Relaxed structures: InGaN2

A uniaxial stress strained InGaN2 along [0001]. Positive strain is tensile. Indices refer to the conventional cell of the ordered crystal (R3m). The atoms and the rest of the lattice relaxed, so that the only stress is the imposed one.

InGaN2 (R3m), -1.5% uniaxial strain along [0001], relaxed in PBEsol (Quantum ESPRESSO):
{"group": "R3m", "cell": {"a": 3.36, "c": 16.278}, "sites": [["Ga", "3a", 0, 0, 0.4996], ["In", "3a", 0, 0, 0], ["N", "3a", 0, 0, 0.3822], ["N", "3a", 0, 0, 0.8681]]}

InGaN2 (R3m), +1.5% uniaxial strain along [0001], relaxed in PBEsol (Quantum ESPRESSO):
{"group": "R3m", "cell": {"a": 3.335, "c": 16.774}, "sites": [["Ga", "3a", 0, 0, 0.5013], ["In", "3a", 0, 0, 0.0011], ["N", "3a", 0, 0, 0.131], ["N", "3a", 0, 0, 0.6166]]}

InGaN2 (R3m), +3% uniaxial strain along [0001], relaxed in PBEsol (Quantum ESPRESSO):
{"group": "R3m", "cell": {"a": 3.324, "c": 17.022}, "sites": [["Ga", "3a", 0, 0, 0.5017], ["In", "3a", 0, 0, 0.0015], ["N", "3a", 0, 0, 0.1306], ["N", "3a", 0, 0, 0.6162]]}

InGaN2 (R3m), +3% uniaxial strain along [0001], other dimensions held, relaxed in PBEsol (Quantum ESPRESSO):
{"group": "R3m", "cell": {"a": 3.347, "c": 17.022}, "sites": [["Ga", "3a", 0, 0, 0.5017], ["In", "3a", 0, 0, 0.0012], ["N", "3a", 0, 0, 0.1307], ["N", "3a", 0, 0, 0.6164]]}
